Relaxed structures: In5Sn

In In5Sn, every In atom was replaced by Al or Ga. Each began in the structure of In5Sn, and the atoms and the lattice relaxed within its symmetry.

In5Sn (Cmmm), relaxed in r2SCAN (our DFT code):
{"group": "Cmmm", "cell": {"a": 4.798, "b": 13.439, "c": 4.93}, "sites": [["In", "2a", 0, 0, 0], ["In", "4i", 0, 0.3324, 0], ["In", "4j", 0, 0.1665, 0.5], ["Sn", "2c", 0, 0.5, 0.5]]}

In5Sn (Cmmm), relaxed in PBEsol (our DFT code):
{"group": "Cmmm", "cell": {"a": 4.759, "b": 13.329, "c": 4.87}, "sites": [["In", "2a", 0, 0, 0], ["In", "4i", 0, 0.3325, 0], ["In", "4j", 0, 0.1669, 0.5], ["Sn", "2c", 0, 0.5, 0.5]]}

In5Sn (Cmmm), relaxed in SOGGA (VASP):
{"group": "Cmmm", "cell": {"a": 4.728, "b": 13.23, "c": 4.838}, "sites": [["In", "2a", 0, 0, 0], ["In", "4i", 0, 0.3325, 0], ["In", "4j", 0, 0.1671, 0.5], ["Sn", "2c", 0, 0.5, 0.5]]}

In5Sn (Cmmm), relaxed in HSE06 (our DFT code):
{"group": "Cmmm", "cell": {"a": 4.969, "b": 13.044, "c": 4.971}, "sites": [["In", "2a", 0, 0, 0], ["In", "4i", 0, 0.3336, 0], ["In", "4j", 0, 0.1651, 0.5], ["Sn", "2c", 0, 0.5, 0.5]]}

In5Sn (Cmmm), relaxed in LDA (SIESTA):
{"group": "Cmmm", "cell": {"a": 4.75, "b": 13.174, "c": 4.856}, "sites": [["In", "2a", 0, 0, 0], ["In", "4i", 0, 0.3323, 0], ["In", "4j", 0, 0.1669, 0.5], ["Sn", "2c", 0, 0.5, 0.5]]}

Al5Sn (Cmmm), relaxed in HSE06 (our DFT code):
{"group": "Cmmm", "cell": {"a": 4.139, "b": 12.697, "c": 4.144}, "sites": [["Al", "2a", 0, 0, 0], ["Al", "4i", 0, 0.3252, 0], ["Al", "4j", 0, 0.1742, 0.5], ["Sn", "2c", 0, 0.5, 0.5]]}

Al5Sn (Cmmm), relaxed in LDA (SIESTA):
{"group": "Cmmm", "cell": {"a": 4.174, "b": 12.666, "c": 3.996}, "sites": [["Al", "2a", 0, 0, 0], ["Al", "4i", 0, 0.3244, 0], ["Al", "4j", 0, 0.1742, 0.5], ["Sn", "2c", 0, 0.5, 0.5]]}

Ga5Sn (Cmmm), unstable to distortion according to a learned potential, relaxed in PBEsol (our DFT code):
{"group": "Cmmm", "cell": {"a": 4.275, "b": 12.53, "c": 4.338}, "sites": [["Ga", "2a", 0, 0, 0], ["Ga", "4i", 0, 0.3259, 0], ["Ga", "4j", 0, 0.173, 0.5], ["Sn", "2c", 0, 0.5, 0.5]]}

Ga5Sn (Cmmm), unstable to distortion according to a learned potential, relaxed in SOGGA (VASP):
{"group": "Cmmm", "cell": {"a": 4.247, "b": 12.376, "c": 4.314}, "sites": [["Ga", "2a", 0, 0, 0], ["Ga", "4i", 0, 0.326, 0], ["Ga", "4j", 0, 0.1731, 0.5], ["Sn", "2c", 0, 0.5, 0.5]]}

Ga5Sn (Cmmm), unstable to distortion according to a learned potential, relaxed in HSE06 (our DFT code) (doubtful: it relaxed to a cell whose proportions differ from the given one's by over 8%):
{"group": "Cmmm", "cell": {"a": 4.473, "b": 11.837, "c": 4.557}, "sites": [["Ga", "2a", 0, 0, 0], ["Ga", "4i", 0, 0.3255, 0], ["Ga", "4j", 0, 0.1723, 0.5], ["Sn", "2c", 0, 0.5, 0.5]]}

Ga5Sn (Cmmm), unstable to distortion according to a learned potential, relaxed in LDA (SIESTA):
{"group": "Cmmm", "cell": {"a": 4.296, "b": 12.325, "c": 4.354}, "sites": [["Ga", "2a", 0, 0, 0], ["Ga", "4i", 0, 0.3247, 0], ["Ga", "4j", 0, 0.1736, 0.5], ["Sn", "2c", 0, 0.5, 0.5]]}
